Relaxed structures: NiTiO3

The Ti and Ni atoms of NiTiO3 were arranged in different patterns on the sites that they share. All patterns used one cell of 20 atoms with 8 of these sites, and the atoms and the lattice relaxed.

NiTiO3 (R-3), spin-polarized, relaxed in r2SCAN (VASP):
{"group": "R-3", "cell": {"a": 5.02, "c": 27.723}, "sites": [["Ni", "6c", 0, 0, 0.0763], ["Ni", "6c", 0, 0, 0.1739], ["O", "18f", 0.0125, 0.6539, 0.7907], ["O", "18f", 0.0154, 0.3094, 0.3733], ["Ti", "6c", 0, 0, 0.3211], ["Ti", "6c", 0, 0, 0.4305]]}

NiTiO3 (R-3), spin-polarized, relaxed in PBEsol (VASP):
{"group": "R-3", "cell": {"a": 4.983, "c": 27.519}, "sites": [["Ni", "6c", 0, 0, 0.0767], ["Ni", "6c", 0, 0, 0.1741], ["O", "18f", 0.0103, 0.6917, 0.1247], ["O", "18f", 0.0129, 0.3087, 0.3737], ["Ti", "6c", 0, 0, 0.3211], ["Ti", "6c", 0, 0, 0.4301]]}

NiTiO3 (R32), R32 order with 12% unlike pairs, spin-polarized, relaxed in r2SCAN (VASP):
{"group": "R32", "cell": {"a": 5.068, "c": 27.644}, "sites": [["Ni", "6c", 0, 0, 0.0469], ["Ni", "6c", 0, 0, 0.3092], ["O", "9d", 0, 0.2999, 0], ["O", "9e", 0, 0.3078, 0.5], ["O", "18f", 0.0115, 0.6973, 0.2451], ["Ti", "6c", 0, 0, 0.2041], ["Ti", "6c", 0, 0, 0.4467]]}

NiTiO3 (R32), R32 order with 12% unlike pairs, spin-polarized, relaxed in PBEsol (VASP):
{"group": "R32", "cell": {"a": 5.013, "c": 27.346}, "sites": [["Ni", "6c", 0, 0, 0.1919], ["Ni", "6c", 0, 0, 0.4528], ["O", "9d", 0, 0.3088, 0], ["O", "9e", 0, 0.301, 0.5], ["O", "18f", 0.0076, 0.6928, 0.7467], ["Ti", "6c", 0, 0, 0.0531], ["Ti", "6c", 0, 0, 0.2955]]}
